Relaxed structures: SnSi5C6

One point defect at a time was put into SnSi5C6: C vacancy (site 2 of 6); Si vacancy (site 2 of 5); Si interstitial. The perfect cell has 48 atoms. Its lattice was held, and the atoms relaxed.

A neutral C vacancy (site 2 of 6) in SnSi5C6 (P3m1), 48-atom cell, relaxed in r2SCAN (VASP):
{"group": "P3m1", "cell": {"a": 6.319, "c": 15.589}, "sites": [["C", "1a", 0, 0, 0.1161], ["C", "1b", "1/3", "2/3", 0.4734], ["C", "1b", "1/3", "2/3", 0.7941], ["C", "1c", "2/3", "1/3", 0.2735], ["C", "1c", "2/3", "1/3", 0.9558], ["C", "3d", 0.0004, 0.5002, 0.1166], ["C", "3d", 0.0044, 0.5022, 0.6326], ["C", "3d", 0.1661, 0.3322, 0.2738], ["C", "3d", 0.1667, 0.3334, 0.9548], ["C", "3d", 0.3331, 0.1665, 0.4752], ["C", "3d", 0.3335, 0.1667, 0.795], ["Si", "1a", 0, 0, 0.5179], ["Si", "1a", 0, 0, 0.9948], ["Si", "1b", "1/3", "2/3", 0.6735], ["Si", "1c", "2/3", "1/3", 0.1557], ["Si", "1c", "2/3", "1/3", 0.8349], ["Si", "3d", 0.0002, 0.5001, 0.9953], ["Si", "3d", 0.0003, 0.5001, 0.5112], ["Si", "3d", 0.1665, 0.333, 0.1559], ["Si", "3d", 0.1666, 0.3332, 0.8341], ["Si", "3d", 0.3578, 0.1789, 0.6748], ["Sn", "1b", "1/3", "2/3", 0.3323], ["Sn", "3d", 0.3335, 0.1667, 0.3337]]}

A neutral C vacancy (site 2 of 6) in SnSi5C6 (P3m1), 48-atom cell, relaxed in PBEsol (VASP):
{"group": "P3m1", "cell": {"a": 6.318, "c": 15.585}, "sites": [["C", "1a", 0, 0, 0.1163], ["C", "1b", "1/3", "2/3", 0.4731], ["C", "1b", "1/3", "2/3", 0.7942], ["C", "1c", "2/3", "1/3", 0.274], ["C", "1c", "2/3", "1/3", 0.9557], ["C", "3d", 0.0003, 0.5002, 0.1168], ["C", "3d", 0.0043, 0.5022, 0.6326], ["C", "3d", 0.166, 0.332, 0.2741], ["C", "3d", 0.1667, 0.3333, 0.9549], ["C", "3d", 0.3326, 0.1663, 0.4754], ["C", "3d", 0.3332, 0.1666, 0.7946], ["Si", "1a", 0, 0, 0.5184], ["Si", "1a", 0, 0, 0.9948], ["Si", "1b", "1/3", "2/3", 0.6735], ["Si", "1c", "2/3", "1/3", 0.1558], ["Si", "1c", "2/3", "1/3", 0.8343], ["Si", "3d", 0.0001, 0.5001, 0.9952], ["Si", "3d", 0.0005, 0.5002, 0.5111], ["Si", "3d", 0.1664, 0.3328, 0.1559], ["Si", "3d", 0.1666, 0.3332, 0.8339], ["Si", "3d", 0.354, 0.177, 0.674], ["Sn", "1b", "1/3", "2/3", 0.3325], ["Sn", "3d", 0.3333, 0.1667, 0.3343]]}

A neutral Si interstitial in SnSi5C6 (P3m1), 48-atom cell, spin-polarized, relaxed in PBEsol (VASP) (doubtful):
49
Lattice="3.1591 -5.4718 0 -6.3183 0 0 0 0 -15.5854" pbc="T T T"
Si -3.15 -3.64 -15.441
Si -0.009 -3.64 -15.441
Si -4.739 -0.896 -15.443
Si -1.58 -0.901 -15.357
C -1.58 -4.553 -14.855
C 1.58 -4.533 -14.848
C -3.173 -1.823 -14.847
C 0.013 -1.823 -14.847
Si -1.58 -4.562 -12.997
Si 1.58 -4.542 -12.99
Si -3.175 -1.834 -12.989
Si 0.016 -1.834 -12.989
C -3.15 -0.008 -12.45
C -0.01 -0.008 -12.45
C -1.58 -2.728 -12.449
C 1.58 -2.738 -12.369
Si -1.58 -2.75 -10.602
Si -3.161 -0.014 -10.604
Si 0.002 -0.014 -10.604
Si 1.58 -2.75 -10.468
C -3.103 -3.697 -10.044
C -0.056 -3.697 -10.044
C -4.739 -0.863 -10.043
C -1.58 -0.925 -9.966
Si -3.085 -3.704 -8.183
Si -0.074 -3.704 -8.183
C 1.58 -2.749 -8.175
Si -4.739 -0.862 -8.18
Si -1.58 -0.934 -8.072
C -1.58 -2.746 -7.475
C -3.16 -0.034 -7.467
C 0.001 -0.034 -7.467
Sn 1.58 -2.888 -6.193
Sn 0.012 -5.456 -5.163
Sn 3.148 -5.456 -5.163
Sn -1.58 -2.719 -5.186
C -1.58 -4.544 -4.24
C -3.149 -1.801 -4.064
C -0.01 -1.801 -4.064
C 1.58 -4.526 -4.04
Si -4.739 -2.688 -3.935
Si -1.58 -4.54 -2.385
Si 1.58 -4.597 -2.216
Si -3.094 -1.767 -2.231
Si -0.065 -1.767 -2.231
C -3.143 -3.631 -1.728
C -0.017 -3.631 -1.728
C -4.739 -0.88 -1.734
C -1.58 -0.886 -1.602
